Relaxed structures: VSi2

The crystal structure of VSi2 was changed from P6422 to AlB2 type, MoSi2 type or P6222. The composition was held, and the atoms and the lattice relaxed within each structure's symmetry.

VSi2 (P6422), relaxed in TPSS (VASP):
{"group": "P6_422", "cell": {"a": 4.523, "c": 6.331}, "sites": [["Si", "6i", 0.1629, 0.3258, 0], ["V", "3c", 0, 0.5, "1/3"]]}

VSi2 (P6422), relaxed in vdW-DF-cx (SIESTA):
{"group": "P6_422", "cell": {"a": 4.555, "c": 6.372}, "sites": [["Si", "6i", 0.1631, 0.3262, 0], ["V", "3c", 0, 0.5, "1/3"]]}

VSi2 (I4/mmm), relaxed in PBEsol (GPAW):
{"group": "I4/mmm", "cell": {"a": 3.12, "c": 7.773}, "sites": [["Si", "4e", 0, 0, 0.3355], ["V", "2a", 0, 0, 0]]}

VSi2 (I4/mmm), relaxed in TPSS (VASP):
{"group": "I4/mmm", "cell": {"a": 3.11, "c": 7.767}, "sites": [["Si", "4e", 0, 0, 0.3353], ["V", "2a", 0, 0, 0]]}

VSi2 (I4/mmm), relaxed in vdW-DF-cx (SIESTA):
{"group": "I4/mmm", "cell": {"a": 3.136, "c": 7.815}, "sites": [["Si", "4e", 0, 0, 0.3354], ["V", "2a", 0, 0, 0]]}

VSi2 (P6222), relaxed in TPSS (VASP):
{"group": "P6_222", "cell": {"a": 4.523, "c": 6.331}, "sites": [["Si", "6j", 0.1629, 0.3258, 0.5], ["V", "3d", 0, 0.5, "1/6"]]}

VSi2 (P6222), relaxed in vdW-DF-cx (SIESTA):
{"group": "P6_222", "cell": {"a": 4.555, "c": 6.372}, "sites": [["Si", "6j", 0.1632, 0.3263, 0.5], ["V", "3d", 0, 0.5, "1/6"]]}
